Relaxed structures: CoAg

Films of CoAg with (11-20) faces were cut to different thicknesses. Each has the bulk's composition, and bare surfaces. The in-plane lattice was held at the bulk's, and all atoms relaxed.

The (11-20) surface of CoAg (P-6m2), 9.3 Å film, spin-polarized, relaxed in PBEsol (Quantum ESPRESSO):
14
Lattice="4.4665 0 0 0 4.628 0 0 0 21.0034" pbc="T T F"
Ag 2.233 0.829 6.254
Co 0 1.958 7.153
Ag 2.233 3.181 7.585
Co 0 4.492 8.104
Ag 2.233 0.908 9.068
Co 0 2.377 9.326
Co 0 0.118 10.502
Ag 2.233 3.245 10.502
Co 0 2.377 11.677
Ag 2.233 0.908 11.936
Co 0 4.492 12.9
Ag 2.233 3.181 13.418
Co 0 1.958 13.85
Ag 2.233 0.829 14.75
